Relaxed structures: Ta4NbN5

In Ta4NbN5, one Nb atom in 4 was replaced by Zr or Mo. All runs used one cell of 40 atoms, in which the atoms and the lattice relaxed.

Ta4NbN5 (P-6m2), relaxed in r2SCAN+SOC:
{"group": "P-6m2", "cell": {"a": 2.939, "c": 14.41}, "sites": [["N", "1f", "2/3", "1/3", 0.5], ["N", "2i", "2/3", "1/3", 0.101], ["N", "2i", "2/3", "1/3", 0.3001], ["Nb", "1a", 0, 0, 0], ["Ta", "2g", 0, 0, 0.2], ["Ta", "2g", 0, 0, 0.4]]}

Zr substituting for Nb in Ta4NbN5 (P-6m2), 1 in 4, relaxed in r2SCAN:
{"group": "P-6m2", "cell": {"a": 5.894, "c": 14.434}, "sites": [["N", "1b", 0, 0, 0.5], ["N", "2g", 0, 0, 0.1014], ["N", "2g", 0, 0, 0.3007], ["N", "3k", 0.5, 0, 0.5], ["N", "6n", 0.0006, 0.5003, 0.3009], ["N", "6n", 0.0027, 0.5014, 0.1039], ["Nb", "3j", 0.1662, 0.3325, 0], ["Ta", "2i", "2/3", "1/3", 0.201], ["Ta", "2i", "2/3", "1/3", 0.4002], ["Ta", "6n", 0.1666, 0.3332, 0.4002], ["Ta", "6n", 0.1672, 0.3344, 0.2004], ["Zr", "1e", "2/3", "1/3", 0]]}

Zr substituting for Nb in Ta4NbN5 (P-6m2), 1 in 4, relaxed in PBEsol:
{"group": "P-6m2", "cell": {"a": 5.866, "c": 14.354}, "sites": [["N", "1b", 0, 0, 0.5], ["N", "2g", 0, 0, 0.101], ["N", "2g", 0, 0, 0.3005], ["N", "3k", 0.5, 0, 0.5], ["N", "6n", 0.0006, 0.5003, 0.3007], ["N", "6n", 0.0032, 0.5016, 0.1033], ["Nb", "3j", 0.1664, 0.3329, 0], ["Ta", "2i", "2/3", "1/3", 0.2007], ["Ta", "2i", "2/3", "1/3", 0.4001], ["Ta", "6n", 0.1666, 0.3332, 0.4001], ["Ta", "6n", 0.1672, 0.3343, 0.2002], ["Zr", "1e", "2/3", "1/3", 0]]}

Zr substituting for Nb in Ta4NbN5 (P-6m2), 1 in 4, relaxed in r2SCAN+SOC:
{"group": "P-6m2", "cell": {"a": 5.893, "c": 14.428}, "sites": [["N", "1b", 0, 0, 0.5], ["N", "2g", 0, 0, 0.1014], ["N", "2g", 0, 0, 0.3008], ["N", "3k", 0.5, 0, 0.5], ["N", "6n", 0.0006, 0.5003, 0.3009], ["N", "6n", 0.0027, 0.5014, 0.1039], ["Nb", "3j", 0.1662, 0.3325, 0], ["Ta", "2i", "2/3", "1/3", 0.201], ["Ta", "2i", "2/3", "1/3", 0.4002], ["Ta", "6n", 0.1666, 0.3332, 0.4002], ["Ta", "6n", 0.1672, 0.3344, 0.2004], ["Zr", "1e", "2/3", "1/3", 0]]}

Mo substituting for Nb in Ta4NbN5 (P-6m2), 1 in 4, relaxed in r2SCAN:
{"group": "P-6m2", "cell": {"a": 5.872, "c": 14.394}, "sites": [["Mo", "1e", "2/3", "1/3", 0], ["N", "1b", 0, 0, 0.5], ["N", "2g", 0, 0, 0.1007], ["N", "2g", 0, 0, 0.2998], ["N", "3k", 0.5, 0, 0.5], ["N", "6n", 0.5002, 0.0005, 0.2994], ["N", "6n", 0.5004, 0.0007, 0.0997], ["Nb", "3j", 0.1674, 0.3348, 0], ["Ta", "2i", "2/3", "1/3", 0.1991], ["Ta", "2i", "2/3", "1/3", 0.3998], ["Ta", "6n", 0.1663, 0.3326, 0.1996], ["Ta", "6n", 0.1667, 0.3334, 0.3998]]}

Mo substituting for Nb in Ta4NbN5 (P-6m2), 1 in 4, relaxed in PBEsol:
{"group": "P-6m2", "cell": {"a": 5.846, "c": 14.317}, "sites": [["Mo", "1e", "2/3", "1/3", 0], ["N", "1b", 0, 0, 0.5], ["N", "2g", 0, 0, 0.1004], ["N", "2g", 0, 0, 0.2997], ["N", "3k", 0.5, 0, 0.5], ["N", "6n", 0.5002, 0.0005, 0.2993], ["N", "6n", 0.5005, 0.0011, 0.0994], ["Nb", "3j", 0.1672, 0.3344, 0], ["Ta", "2i", "2/3", "1/3", 0.1991], ["Ta", "2i", "2/3", "1/3", 0.3997], ["Ta", "6n", 0.1663, 0.3326, 0.1994], ["Ta", "6n", 0.1667, 0.3334, 0.3998]]}

Mo substituting for Nb in Ta4NbN5 (P-6m2), 1 in 4, relaxed in r2SCAN+SOC:
{"group": "P-6m2", "cell": {"a": 5.87, "c": 14.389}, "sites": [["Mo", "1e", "2/3", "1/3", 0], ["N", "1b", 0, 0, 0.5], ["N", "2g", 0, 0, 0.1007], ["N", "2g", 0, 0, 0.2998], ["N", "3k", 0.5, 0, 0.5], ["N", "6n", 0.5002, 0.0005, 0.2995], ["N", "6n", 0.5004, 0.0007, 0.0998], ["Nb", "3j", 0.1674, 0.3347, 0], ["Ta", "2i", "2/3", "1/3", 0.1992], ["Ta", "2i", "2/3", "1/3", 0.3998], ["Ta", "6n", 0.1663, 0.3326, 0.1996], ["Ta", "6n", 0.1667, 0.3334, 0.3998]]}
